Relaxed structures: KSrNb2O6F

One point defect at a time was put into KSrNb2O6F: O vacancy (site 2 of 4); Nb vacancy; Nb interstitial. The perfect cell has 44 atoms. Its lattice was held, and the atoms relaxed.

KSrNb2O6F (Immm), relaxed in r2SCAN+rVV10:
{"group": "Immm", "cell": {"a": 3.852, "b": 7.669, "c": 22.166}, "sites": [["F", "4h", 0, 0.231, 0.5], ["K", "4i", 0, 0, 0.2354], ["Nb", "8l", 0, 0.2532, 0.3923], ["O", "4i", 0, 0, 0.4081], ["O", "4j", 0, 0.5, 0.4207], ["O", "8l", 0, 0.2479, 0.0849], ["O", "8l", 0, 0.276, 0.3132], ["Sr", "2a", 0, 0, 0], ["Sr", "2d", 0, 0.5, 0]]}

A neutral O vacancy (site 2 of 4) in KSrNb2O6F (Immm), 44-atom cell, spin-polarized, relaxed in r2SCAN:
43
Lattice="-7.7261 0 0 3.8631 7.6883 0 -1.9315 3.8442 -11.1965" pbc="T T T"
F -3.864 5.877 -11.194
F 0.001 9.499 -11.194
F -7.725 5.753 -11.144
F -3.864 9.624 -11.144
O -3.863 3.844 -9.488
O -5.839 5.649 -9.289
O -1.888 5.651 -9.29
O -5.75 9.727 -9.289
O -1.975 9.726 -9.29
O -3.864 7.646 -9.218
O 0.001 7.731 -9.218
Nb -3.864 5.69 -8.809
Nb -7.727 5.855 -8.765
Nb -3.862 9.522 -8.765
Nb 0.001 9.687 -8.809
O -3.864 5.568 -7.049
O 0 5.618 -7.016
O -3.863 9.758 -7.016
O 0 9.808 -7.049
K -5.804 3.847 -5.966
K -1.922 3.842 -5.966
K -3.865 7.667 -5.23
K 0.002 7.71 -5.23
O -5.796 1.781 -4.16
O -1.93 5.907 -4.16
O -1.93 1.78 -4.146
O -5.796 5.909 -4.146
Nb -5.795 1.905 -2.403
Nb -1.931 1.916 -2.389
Nb -1.931 5.784 -2.403
Nb 1.931 5.772 -2.389
O -3.864 1.917 -1.89
O 0.001 1.917 -1.887
O -5.795 3.835 -1.949
O -1.931 3.854 -1.949
O -3.862 5.771 -1.89
O -0.001 5.771 -1.887
O -1.932 7.688 -1.836
O 1.932 7.688 -1.804
Sr 0.024 7.689 -0.057
Sr 3.839 7.688 -0.057
Sr -3.863 3.844 -0.022
Sr 0 3.844 -0.022

A neutral O vacancy (site 2 of 4) in KSrNb2O6F (Immm), 44-atom cell, spin-polarized, relaxed in PBEsol (doubtful):
43
Lattice="-7.706 0 0 3.853 7.6606 0 -1.9265 3.8303 -11.1396" pbc="T T T"
F -7.707 5.777 -11.1
F -3.851 5.859 -11.134
F -3.852 9.544 -11.1
F -0.002 9.462 -11.134
O -3.853 3.83 -9.419
O -5.81 5.643 -9.241
O -1.894 5.642 -9.239
O -3.852 7.634 -9.179
O -0.001 7.687 -9.179
O -5.749 9.678 -9.241
O -1.959 9.679 -9.239
Nb -3.851 5.694 -8.776
Nb -0.002 9.627 -8.776
Nb -7.704 5.782 -8.733
Nb -3.855 9.539 -8.733
O 0.002 5.532 -6.987
O -3.853 5.57 -7.016
O -3.855 9.789 -6.987
O 0 9.752 -7.016
K -5.78 3.831 -5.927
K -1.926 3.83 -5.927
K -3.854 7.662 -5.212
K 0.001 7.659 -5.212
O -5.776 1.756 -4.139
O -1.93 1.755 -4.131
O -5.776 5.906 -4.131
O -1.93 5.905 -4.139
Nb -5.779 1.895 -2.379
Nb -1.927 1.902 -2.373
Nb -1.927 5.766 -2.379
Nb 1.927 5.759 -2.373
O -5.779 3.824 -1.953
O -1.927 3.836 -1.953
O -3.854 1.909 -1.869
O 0.001 1.909 -1.873
O -3.852 5.752 -1.869
O -0.001 5.752 -1.873
O -1.926 7.661 -1.793
O 1.926 7.661 -1.775
Sr -3.853 3.83 -0.035
Sr 0 3.83 -0.036
Sr -3.866 7.661 -0.046
Sr 0.013 7.66 -0.046

A neutral O vacancy (site 2 of 4) in KSrNb2O6F (Immm), 44-atom cell, spin-polarized, relaxed in r2SCAN+rVV10:
43
Lattice="-7.704 0 0 3.852 7.6691 0 -1.926 3.8346 -11.083" pbc="T T T"
F -3.853 5.867 -11.08
F 0.001 9.471 -11.08
F -7.703 5.741 -11.032
F -3.853 9.598 -11.032
O -3.852 3.835 -9.389
O -5.82 5.635 -9.191
O -1.883 5.633 -9.192
O -5.736 9.703 -9.191
O -1.969 9.705 -9.192
O -3.851 7.63 -9.11
O -0.001 7.708 -9.11
Nb -3.851 5.676 -8.706
Nb -7.703 5.831 -8.664
Nb -3.853 9.507 -8.664
Nb -0.001 9.662 -8.706
O -3.852 5.549 -6.947
O 0 5.589 -6.917
O -3.852 9.749 -6.917
O 0 9.789 -6.947
K -5.785 3.837 -5.902
K -1.919 3.832 -5.902
K -3.854 7.649 -5.179
K 0.002 7.689 -5.179
O -5.78 1.767 -4.149
O -1.924 1.766 -4.135
O -5.78 5.903 -4.135
O -1.924 5.902 -4.149
Nb -5.779 1.899 -2.393
Nb -1.925 1.91 -2.379
Nb -1.925 5.77 -2.393
Nb 1.925 5.759 -2.379
O -3.853 1.912 -1.877
O 0.001 1.912 -1.873
O -5.778 3.825 -1.941
O -1.926 3.844 -1.941
O -3.851 5.757 -1.877
O -0.001 5.757 -1.873
O -1.926 7.669 -1.819
O 1.926 7.669 -1.787
Sr 0.023 7.67 -0.056
Sr 3.829 7.669 -0.056
Sr -3.852 3.835 -0.018
Sr 0 3.835 -0.017

A neutral Nb vacancy in KSrNb2O6F (Immm), 44-atom cell, spin-polarized, relaxed in r2SCAN:
43
Lattice="-7.7261 0 0 3.8631 7.6883 0 -1.9315 3.8442 -11.1965" pbc="T T T"
F -3.924 5.687 -11.159
Sr -5.709 7.638 -11.176
Sr -9.631 3.828 -11.102
F -4.023 9.55 -11.076
O -1.895 9.571 -9.453
O -1.915 5.715 -9.355
O -7.679 3.838 -9.332
O -3.857 3.79 -9.349
O 0.024 7.651 -9.309
O -5.777 5.738 -9.204
O -3.832 7.643 -9.214
O -5.77 9.61 -9.077
Nb -7.732 5.75 -8.794
Nb -3.842 5.71 -8.792
Nb -3.807 9.597 -8.821
Nb 0.001 9.566 -8.81
O -3.695 9.742 -7.061
O -0.123 9.674 -7.056
O -3.765 5.591 -7.026
O -0.097 5.676 -7.034
K -1.911 3.665 -6.148
K -5.806 3.907 -5.976
K -4.044 7.783 -5.319
K -0.036 7.808 -5.154
O -5.861 1.792 -4.205
O -1.893 1.873 -4.214
O -6.012 6.003 -4.221
O -2.75 6.764 -2.908
Nb -5.756 2.039 -2.461
Nb -1.917 1.921 -2.425
O -3.516 5.836 -2.397
Nb 1.817 5.844 -2.444
O -3.897 1.548 -2.059
O -5.449 3.904 -2.108
O 0.096 2.027 -1.912
O -2.175 7.572 -1.945
O -2.079 3.626 -1.839
O 0.145 5.772 -1.788
O 2.216 7.638 -1.839
F -5.672 1.85 -0.118
Sr -0.168 3.895 -0.137
F 2.301 5.668 -0.08
Sr 0.003 7.621 -0.035

A neutral Nb vacancy in KSrNb2O6F (Immm), 44-atom cell, spin-polarized, relaxed in PBEsol:
43
Lattice="-7.706 0 0 3.853 7.6606 0 -1.9265 3.8303 -11.1396" pbc="T T T"
F -3.924 5.668 -11.101
Sr -5.695 7.606 -11.118
Sr -1.899 3.816 -11.035
F -4.038 9.511 -11.021
O -1.889 9.538 -9.428
O -7.654 3.826 -9.298
O -3.849 3.777 -9.311
O -1.91 5.693 -9.316
O 0.023 7.623 -9.273
O -5.761 5.722 -9.153
O -3.818 7.617 -9.168
O -5.753 9.581 -9.004
Nb -7.713 5.728 -8.755
Nb -3.832 5.688 -8.75
Nb 0 9.53 -8.774
Nb -3.792 9.564 -8.784
O -3.752 5.565 -6.982
O -0.103 5.652 -6.992
O -0.139 9.638 -7.018
O -3.669 9.715 -7.021
K -1.908 3.633 -6.141
K -5.794 3.896 -5.931
K -4.034 7.766 -5.302
K -0.031 7.789 -5.126
O -5.849 1.775 -4.185
O -1.882 1.87 -4.199
O -6.011 5.99 -4.193
O -2.763 6.736 -2.913
Nb -1.911 1.91 -2.407
Nb -5.741 2.024 -2.439
O -3.519 5.79 -2.411
Nb 1.829 5.824 -2.418
O -3.881 1.531 -2.054
O -5.428 3.888 -2.097
O 0.091 2.032 -1.893
O -2.198 7.548 -1.937
O -2.078 3.619 -1.819
O 2.227 7.617 -1.818
O 0.159 5.759 -1.74
F -5.646 1.832 -0.123
Sr -0.188 3.888 -0.147
F 2.336 5.65 -0.075
Sr 0.015 7.604 -0.027

A neutral Nb vacancy in KSrNb2O6F (Immm), 44-atom cell, spin-polarized, relaxed in r2SCAN+rVV10:
43
Lattice="-7.704 0 0 3.852 7.6691 0 -1.926 3.8346 -11.083" pbc="T T T"
F -3.925 5.684 -11.051
Sr -5.692 7.626 -11.066
Sr -9.602 3.816 -10.997
F -4.002 9.527 -10.971
O -1.89 9.553 -9.351
O -3.847 3.783 -9.256
O -1.91 5.704 -9.271
O -7.658 3.832 -9.235
O 0.018 7.635 -9.217
O -5.76 5.727 -9.096
O -3.817 7.627 -9.108
O -5.754 9.586 -8.991
Nb -7.711 5.739 -8.695
Nb -3.828 5.696 -8.692
Nb 0.001 9.545 -8.71
Nb -3.795 9.577 -8.72
O -3.688 9.731 -6.961
O -0.12 9.657 -6.955
O -3.739 5.571 -6.926
O -0.11 5.667 -6.934
K -1.901 3.675 -6.061
K -5.783 3.897 -5.924
K -4.029 7.751 -5.269
K -0.046 7.775 -5.086
O -5.86 1.777 -4.189
O -1.883 1.853 -4.198
O -5.972 5.988 -4.212
O -2.737 6.73 -2.88
Nb -1.912 1.918 -2.41
Nb -5.743 2.027 -2.447
Nb 1.81 5.826 -2.434
O -3.51 5.818 -2.349
O -3.884 1.542 -2.052
O -5.438 3.891 -2.093
O 0.092 2.01 -1.883
O -2.151 7.548 -1.929
O -2.07 3.631 -1.843
O 0.129 5.757 -1.802
O 2.204 7.617 -1.822
F -5.648 1.849 -0.114
Sr -0.157 3.887 -0.134
F 2.272 5.651 -0.083
Sr 0.002 7.601 -0.041
